Trigonal La2OCl from first principles

La2OCl was derived from La2CCl (R-3m) by replacing C by O.

Structure relaxed by r2SCAN in our DFT code. Relaxed separately: the hybrid HSE06 (our DFT code).

Computing times, on virtual CPUs of a shared AMD EPYC server
Method | k-points | One run
r2SCAN (our DFT code) | 12×12×12 | 74 s on 1 CPU
LAK (VASP) | 12×12×12 | not given
HSE03+SOC (our DFT code) | 10×10×10 | 89 s on 16 CPUs
HSE06 (our DFT code) | 10×10×10 | 37 s on 6 CPUs
One run is the wall time to compute the 4-atom cell from scratch, at fixed geometry with those k-points, plus any analysis of its bands, orbitals and charges, which differs between methods.

The plasma energy is the unscreened one, from the bands' slopes on the Fermi surface, which was sampled on a fine grid of its own, and not on the k-mesh. It is not the plasmon's energy, which is shifted by transitions between bands. Among metals that have been measured, Drude fits to optical data mostly come within 10% of such values for simple and noble metals. They are up to about 40% lower for transition metals and their compounds, and lower still for strongly correlated ones. The mean over directions is a root mean square. The resistivity is only the part that phonons cause in a perfect, ordered crystal, by the Boltzmann equation with harmonic phonons and no thermal expansion. In tests, half of 74 compounds measured 1.1 to 2 times r2SCAN's value, or 1.2 to 2.1 times PBEsol's, in part from their defects. A quarter measured more, carbides often several times as much, and a few about a third less than was computed. Oxides are less sure: in IrO₂, both functionals give only about a quarter of a clean crystal's value. With a mean free path under about 3 nm a real metal's resistivity begins to saturate. That is left out, and may be why PBEsol puts titanium's and vanadium's about 25% high. Vanadium's is 60% high in r2SCAN, which makes its coupling too strong. The mean over directions is the inverse of the mean conductivity, and is near a polycrystal's value. HSE06 tends to make a metal's bands too wide and its moments too large, so a GGA is often nearer to measurement.

The crystal is trigonal (R-3m). Its primitive cell in extended XYZ format, in Å:
4
Lattice="1.863 3.2268 0 -1.863 3.2268 0 0 -2.1512 7.0252" pbc="T T T"
O 0 0 0
Cl 0 2.151 3.513
La 0 0 5.639
La 0 4.302 1.386

At 0 K, r2SCAN finds no imaginary vibration in a supercell of 256 atoms.

Method | Formation energy (eV/atom) | Volume per atom (Å³) | Resistivity from phonons at 300 K (mean over directions), in μΩ cm | Drude plasma energy (mean over directions), in eV
r2SCAN | −2.427 | 21.12 | 50.4 | 4.41
HSE06 | −2.226 | 20.95 | n/a | n/a

It has no band gap in r2SCAN, and the states at the Fermi level are mainly La d and La f. It has none in HSE03+SOC or HSE06 either. PBEsol in our DFT code disagrees on the resistivity from phonons at 300 K (mean over directions), giving 23.6 μΩ cm.